Relaxed structures: Cu8O3S

A uniaxial stress strained Cu8O3S along [110]. Positive strain is tensile. Indices refer to the conventional cell of the ordered crystal (P-42m). The atoms and the rest of the lattice relaxed, so that the only stress is the imposed one.

Cu8O3S (P-42m), -2% uniaxial strain along [110], relaxed in PBEsol (VASP):
{"group": "Cmm2", "cell": {"a": 6.007, "b": 6.257, "c": 8.945}, "sites": [["Cu", "4d", 0.24, 0, 0.1525], ["Cu", "4d", 0.2482, 0.5, 0.6134], ["Cu", "4e", 0, 0.2393, 0.8483], ["Cu", "4e", 0, 0.2511, 0.3861], ["O", "2a", 0, 0, 0.2808], ["O", "2a", 0, 0, 0.7282], ["O", "2b", 0, 0.5, 0.4946], ["S", "2b", 0, 0.5, 0.9958]]}

Cu8O3S (P-42m), -1% uniaxial strain along [110], relaxed in PBEsol (VASP):
{"group": "Cmm2", "cell": {"a": 6.068, "b": 6.192, "c": 8.953}, "sites": [["Cu", "4d", 0.2395, 0, 0.152], ["Cu", "4d", 0.2485, 0.5, 0.6134], ["Cu", "4e", 0, 0.2392, 0.8484], ["Cu", "4e", 0, 0.2512, 0.3863], ["O", "2a", 0, 0, 0.2785], ["O", "2a", 0, 0, 0.726], ["O", "2b", 0, 0.5, 0.4973], ["S", "2b", 0, 0.5, 0.9979]]}

Cu8O3S (P-42m), +1% uniaxial strain along [110], relaxed in PBEsol (VASP):
{"group": "Cmm2", "cell": {"a": 6.06, "b": 6.19, "c": 8.965}, "sites": [["Cu", "4d", 0.2396, 0, 0.152], ["Cu", "4d", 0.2485, 0.5, 0.6134], ["Cu", "4e", 0, 0.2392, 0.8484], ["Cu", "4e", 0, 0.2512, 0.3863], ["O", "2a", 0, 0, 0.2786], ["O", "2a", 0, 0, 0.7261], ["O", "2b", 0, 0.5, 0.4972], ["S", "2b", 0, 0.5, 0.9978]]}

Cu8O3S (P-42m), +2% uniaxial strain along [110], relaxed in PBEsol (VASP):
{"group": "Cmm2", "cell": {"a": 5.989, "b": 6.252, "c": 8.974}, "sites": [["Cu", "4d", 0.2404, 0, 0.1526], ["Cu", "4d", 0.2483, 0.5, 0.6134], ["Cu", "4e", 0, 0.2394, 0.8483], ["Cu", "4e", 0, 0.2511, 0.386], ["O", "2a", 0, 0, 0.2809], ["O", "2a", 0, 0, 0.7285], ["O", "2b", 0, 0.5, 0.4943], ["S", "2b", 0, 0.5, 0.9956]]}

Cu8O3S (P-42m), +2% uniaxial strain along [110], other dimensions held, relaxed in PBEsol (VASP):
{"group": "Cmm2", "cell": {"a": 6.129, "b": 6.252, "c": 8.955}, "sites": [["Cu", "4d", 0.2384, 0, 0.1515], ["Cu", "4d", 0.249, 0.5, 0.613], ["Cu", "4e", 0, 0.2383, 0.8488], ["Cu", "4e", 0, 0.2508, 0.3868], ["O", "2a", 0, 0, 0.2787], ["O", "2a", 0, 0, 0.7258], ["O", "2b", 0, 0.5, 0.4974], ["S", "2b", 0, 0.5, 0.998]]}
